Relaxed structures: TiSi2

In TiSi2, a fraction x of the Si atoms was replaced by Ge. Every composition used one cell of 6 atoms with 4 of these sites, and the atoms and the lattice relaxed.

Ti2Si3Ge (C2), relaxed in r2SCAN (VASP):
{"group": "C2", "cell": {"a": 4.842, "b": 8.338, "c": 4.927, "beta": 119.36}, "sites": [["Ge", "2b", 0, 0.5854, 0.5], ["Si", "2a", 0, 0.1655, 0], ["Si", "2a", 0, 0.8384, 0], ["Si", "2b", 0, 0.9119, 0.5], ["Ti", "2a", 0, 0.4985, 0], ["Ti", "2b", 0, 0.2502, 0.5]]}

TiSiGe (Fdd2), relaxed in r2SCAN (VASP):
{"group": "Fdd2", "cell": {"a": 4.91, "b": 8.635, "c": 8.436}, "sites": [["Ge", "8a", 0, 0, 0.0853], ["Si", "8a", 0, 0, 0.416], ["Ti", "8a", 0, 0, 0.7487]]}

Ti2SiGe3 (C2), relaxed in r2SCAN (VASP):
{"group": "C2", "cell": {"a": 4.975, "b": 8.535, "c": 5.004, "beta": 119.72}, "sites": [["Ge", "2a", 0, 0.1682, 0], ["Ge", "2b", 0, 0.5816, 0.5], ["Ge", "2b", 0, 0.9149, 0.5], ["Si", "2a", 0, 0.8339, 0], ["Ti", "2a", 0, 0.5001, 0], ["Ti", "2b", 0, 0.2513, 0.5]]}

TiGe2 (Fddd), relaxed in r2SCAN (VASP):
{"group": "Fddd", "origin": 2, "cell": {"a": 5.036, "b": 8.622, "c": 8.745}, "sites": [["Ge", "16f", 0.125, 0.2933, 0.125], ["Ti", "8b", 0.125, 0.125, 0.625]]}
